Crystal record: HgTlF6 (P-1)

The starting structure is a calculated one from the Alexandria database (agm002210086).

Method
rev-vdW-DF2: plane-wave DFT (Quantum ESPRESSO), gave the structure

Computing times, on virtual CPUs of a shared Intel Xeon server
Method | k-points | One run
rev-vdW-DF2 (Quantum ESPRESSO) | 9×8×7 | 8.8 min on 16 CPUs
r2SCAN+D3(BJ) (VASP) | 9×8×7 | not given
One run is the wall time to compute the 8-atom cell from scratch, at fixed geometry with those k-points, plus any analysis of its bands, orbitals and charges, which differs between methods.

The density of states is a broadened average over interpolated bands, and can be 20% or more from the value at the Fermi level itself. A review of the runs doubts the density of states, as the average over energy may be far from the value at the Fermi level itself, and can even change the other way.

Structure
The crystal is triclinic, P-1 (No. 2), with a = 5.032 Å, b = 5.337 Å, c = 5.939 Å, α = 68.5°, β = 65.1°, γ = 63.5°. Its sites are F 2i (0.095, 0.408, 0.747), 2i (0.239, 0.941, 0.237), 2i (0.559, 0.268, 0.254); Hg 1h (1/2, 1/2, 1/2); Tl 1a (0, 0, 0).

Properties
Property | rev-vdW-DF2
Formation energy (eV/atom) | −1.466
Volume per atom (Å³) | 15.79
Density of states at E_F (states/eV per atom) | 0.62

It has no band gap in rev-vdW-DF2, and the states at the Fermi level are mainly F p and Hg d. The hybrid HSE06+D3(BJ) in the program VASP has no result, as it failed a test of convergence.